Computed properties of Cs2MnF2Cl4 (I4/mmm)

The starting structure is a calculated one, made by putting other elements into a structure from the Materials Project or the Crystallography Open Database and relaxing it with the learned potential PET-OMat.

HSE06: hybrid DFT (our DFT code), gave the structure
G0W0@HSE06: many-body GW (VASP), at the HSE06 geometry
r2SCAN: meta-GGA DFT (our DFT code), relaxed for itself

Computing times, on virtual CPUs of a shared AMD EPYC server
Method | k-points | One run
HSE06 (our DFT code) | 4×4×4 | 50 s on 4 CPUs
r2SCAN (our DFT code) | 4×4×4 | 52 s on 1 CPU
r2SCAN+SOC (VASP) | 4×4×4 | not given
r2SCAN+rVV10 (our DFT code) | 4×4×4 | 28 s on 1 CPU
rMS-RPBEl (VASP) | 4×4×4 | not given
DD-r2SCANH (VASP) | 2×2×2 | not given
G0W0@HSE06 (VASP) | 2×2×2 | not given
evGW0@r2SCAN (VASP) | 2×2×2 | not given
PBEsol+DMFT (w2dynamics) | 6×6×6 | not given
One run is the wall time to compute the 9-atom cell from scratch, at fixed geometry with those k-points, plus any analysis of its bands, orbitals and charges, which differs between methods. One run of DD-r2SCANH (VASP) leaves out the run for its permittivity. DMFT's k-points and times are for primitive cells, which can have fewer atoms, and one run covers its bands and all the iterations of its loop.

The G0W0@HSE06 gap is rough, as its basis and k-mesh aren't fully converged. The formation energy's elemental references include antiferromagnetic fcc Mn. Bulk Cs2MnF2Cl4 was computed with parallel spins. At its relaxed geometry under PBEsol, the lower of two antiparallel starts ends within 15 meV per magnetic atom, so the true order is left open.

data_Cs2MnF2Cl4
_symmetry_space_group_name_H-M 'I4/mmm'
_symmetry_Int_Tables_number 139
_cell_length_a 7.119
_cell_length_b 7.119
_cell_length_c 10.38
_cell_angle_alpha 90
_cell_angle_beta 90
_cell_angle_gamma 90
loop_
_atom_site_label
_atom_site_fract_x
_atom_site_fract_y
_atom_site_fract_z
F1 0 0 0.1727
Cl1 0.2274 0.2274 0
Mn1 0 0 0
Cs1 0 0.5 0.25

Property | HSE06 | G0W0@HSE06 | r2SCAN
Band gap (eV) | 2.13 | 4.19 | 1.34
Formation energy (eV/atom) | −1.961 | n/a | −2.176
Spin moment per atom (μB) | 0.33 | n/a | 0.33
Volume per atom (Å³) | 29.23 | n/a | 27.77
Harmonic-mean electron mass (m_e) | n/a | n/a | 1.271

The self-consistent evGW0@r2SCAN in the program VASP gives a band gap of 4.65 eV. rMS-RPBEl in the program VASP disagrees on the harmonic-mean electron mass, giving 2.463 m_e. Dynamical mean-field theory (PBEsol+DMFT in w2dynamics; U = 6.8 eV and J = 0.76 eV on Mn d; a static U of 4 eV on Cl p and 12 eV on F p) describes the paramagnet at 600 K. Such results depend on U and J, and a gap is typically 0.6 eV off. The paramagnet is an insulator, whose states are 13% Mn d just below the gap and 87% just above. It has a gap of about 1.4 eV and unscreened d moments of up to 3.1 μB.

At 0 K, HSE06 finds a vibration that is very soft or unstable.